Relaxed structures: GaSe

In GaSe, every Se atom was replaced by S or Te. Each began in the structure of GaSe, and the atoms and the lattice relaxed within its symmetry.

GaSe (P63/mmc), relaxed in rev-vdW-DF2 (VASP):
{"group": "P6_3/mmc", "cell": {"a": 3.789, "c": 16.099}, "sites": [["Ga", "4f", "1/3", "2/3", 0.1739], ["Se", "4f", "1/3", "2/3", 0.6005]]}

GaS (P63/mmc), relaxed in rev-vdW-DF2 (VASP):
{"group": "P6_3/mmc", "cell": {"a": 3.602, "c": 15.532}, "sites": [["Ga", "4f", "1/3", "2/3", 0.1711], ["S", "4f", "1/3", "2/3", 0.6008]]}

GaS (P63/mmc), held on the lattice of GaSe, relaxed in rev-vdW-DF2 (VASP):
{"group": "P6_3/mmc", "cell": {"a": 3.789, "c": 16.098}, "sites": [["Ga", "4f", "1/3", "2/3", 0.1732], ["S", "4f", "1/3", "2/3", 0.6102]]}
